Relaxed structures: TiH2

Hydrostatic pressure was applied to TiH2. The atoms and the lattice relaxed at each pressure.

TiH2 (Fm-3m), at 2 GPa, relaxed in PBEsol (our DFT code):
{"group": "Fm-3m", "cell": {"a": 4.357}, "sites": [["H", "8c", 0.25, 0.25, 0.25], ["Ti", "4a", 0, 0, 0]]}

TiH2 (Fm-3m), at 2 GPa, relaxed in PBE (VASP):
{"group": "Fm-3m", "cell": {"a": 4.402}, "sites": [["H", "8c", 0.25, 0.25, 0.25], ["Ti", "4a", 0, 0, 0]]}

TiH2 (Fm-3m), at 4 GPa, relaxed in PBEsol (our DFT code):
{"group": "Fm-3m", "cell": {"a": 4.34}, "sites": [["H", "8c", 0.25, 0.25, 0.25], ["Ti", "4a", 0, 0, 0]]}

TiH2 (Fm-3m), at 4 GPa, relaxed in PBE (VASP):
{"group": "Fm-3m", "cell": {"a": 4.383}, "sites": [["H", "8c", 0.25, 0.25, 0.25], ["Ti", "4a", 0, 0, 0]]}

TiH2 (Fm-3m), at 6 GPa, relaxed in PBEsol (our DFT code):
{"group": "Fm-3m", "cell": {"a": 4.323}, "sites": [["H", "8c", 0.25, 0.25, 0.25], ["Ti", "4a", 0, 0, 0]]}
